Relaxed structures: MgZn2O3

In MgZn2O3, every O atom was replaced by S, Se or Te. Each began in the structure of MgZn2O3, and the atoms and the lattice relaxed within its symmetry.

MgZn2O3 (P-3m1), relaxed in r2SCAN (VASP):
{"group": "P-3m1", "cell": {"a": 3.006, "c": 14.729}, "sites": [["Mg", "2d", "1/3", "2/3", 0.9181], ["O", "1a", 0, 0, 0], ["O", "1b", 0, 0, 0.5], ["O", "2d", "1/3", "2/3", 0.1619], ["O", "2d", "1/3", "2/3", 0.6686], ["Zn", "2c", 0, 0, 0.2473], ["Zn", "2d", "1/3", "2/3", 0.4157]]}

MgZn2O3 (P-3m1), relaxed in PBEsol (VASP):
{"group": "P-3m1", "cell": {"a": 3.009, "c": 14.725}, "sites": [["Mg", "2d", "1/3", "2/3", 0.9177], ["O", "1a", 0, 0, 0], ["O", "1b", 0, 0, 0.5], ["O", "2d", "1/3", "2/3", 0.1625], ["O", "2d", "1/3", "2/3", 0.6683], ["Zn", "2c", 0, 0, 0.2476], ["Zn", "2d", "1/3", "2/3", 0.4159]]}

MgZn2O3 (P-3m1), relaxed in vdW-DF-cx (SIESTA):
{"group": "P-3m1", "cell": {"a": 3.027, "c": 14.784}, "sites": [["Mg", "2d", "1/3", "2/3", 0.9168], ["O", "1a", 0, 0, 0], ["O", "1b", 0, 0, 0.5], ["O", "2d", "1/3", "2/3", 0.164], ["O", "2d", "1/3", "2/3", 0.6675], ["Zn", "2c", 0, 0, 0.2489], ["Zn", "2d", "1/3", "2/3", 0.4163]]}

MgZn2S3 (P-3m1), unstable to distortion according to a learned potential, relaxed in r2SCAN (VASP):
{"group": "P-3m1", "cell": {"a": 3.613, "c": 17.688}, "sites": [["Mg", "2d", "1/3", "2/3", 0.9146], ["S", "1a", 0, 0, 0], ["S", "1b", 0, 0, 0.5], ["S", "2d", "1/3", "2/3", 0.1716], ["S", "2d", "1/3", "2/3", 0.6645], ["Zn", "2c", 0, 0, 0.2532], ["Zn", "2d", "1/3", "2/3", 0.4179]]}

MgZn2S3 (P-3m1), unstable to distortion according to a learned potential, relaxed in PBEsol (VASP):
{"group": "P-3m1", "cell": {"a": 3.59, "c": 17.567}, "sites": [["Mg", "2d", "1/3", "2/3", 0.9141], ["S", "1a", 0, 0, 0], ["S", "1b", 0, 0, 0.5], ["S", "2d", "1/3", "2/3", 0.1731], ["S", "2d", "1/3", "2/3", 0.664], ["Zn", "2c", 0, 0, 0.2539], ["Zn", "2d", "1/3", "2/3", 0.4181]]}

MgZn2Se3 (P-3m1), unstable to distortion according to a learned potential, relaxed in r2SCAN (VASP):
{"group": "P-3m1", "cell": {"a": 3.797, "c": 18.599}, "sites": [["Mg", "2d", "1/3", "2/3", 0.9146], ["Se", "1a", 0, 0, 0], ["Se", "1b", 0, 0, 0.5], ["Se", "2d", "1/3", "2/3", 0.1721], ["Se", "2d", "1/3", "2/3", 0.6645], ["Zn", "2c", 0, 0, 0.2533], ["Zn", "2d", "1/3", "2/3", 0.4175]]}

MgZn2Se3 (P-3m1), unstable to distortion according to a learned potential, relaxed in PBEsol (VASP):
{"group": "P-3m1", "cell": {"a": 3.769, "c": 18.521}, "sites": [["Mg", "2d", "1/3", "2/3", 0.9141], ["Se", "1a", 0, 0, 0], ["Se", "1b", 0, 0, 0.5], ["Se", "2d", "1/3", "2/3", 0.1737], ["Se", "2d", "1/3", "2/3", 0.6638], ["Zn", "2c", 0, 0, 0.2541], ["Zn", "2d", "1/3", "2/3", 0.4182]]}

MgZn2Se3 (P-3m1), unstable to distortion according to a learned potential, relaxed in vdW-DF-cx (SIESTA):
{"group": "P-3m1", "cell": {"a": 3.817, "c": 18.702}, "sites": [["Mg", "2d", "1/3", "2/3", 0.9139], ["Se", "1a", 0, 0, 0], ["Se", "1b", 0, 0, 0.5], ["Se", "2d", "1/3", "2/3", 0.1735], ["Se", "2d", "1/3", "2/3", 0.6638], ["Zn", "2c", 0, 0, 0.2544], ["Zn", "2d", "1/3", "2/3", 0.4182]]}

MgZn2Te3 (P-3m1), unstable to distortion according to a learned potential, relaxed in r2SCAN (VASP):
{"group": "P-3m1", "cell": {"a": 4.098, "c": 20.199}, "sites": [["Mg", "2d", "1/3", "2/3", 0.914], ["Te", "1a", 0, 0, 0], ["Te", "1b", 0, 0, 0.5], ["Te", "2d", "1/3", "2/3", 0.1738], ["Te", "2d", "1/3", "2/3", 0.6635], ["Zn", "2c", 0, 0, 0.2547], ["Zn", "2d", "1/3", "2/3", 0.4183]]}

MgZn2Te3 (P-3m1), unstable to distortion according to a learned potential, relaxed in PBEsol (VASP):
{"group": "P-3m1", "cell": {"a": 4.054, "c": 20.01}, "sites": [["Mg", "2d", "1/3", "2/3", 0.9132], ["Te", "1a", 0, 0, 0], ["Te", "1b", 0, 0, 0.5], ["Te", "2d", "1/3", "2/3", 0.176], ["Te", "2d", "1/3", "2/3", 0.6621], ["Zn", "2c", 0, 0, 0.2564], ["Zn", "2d", "1/3", "2/3", 0.419]]}
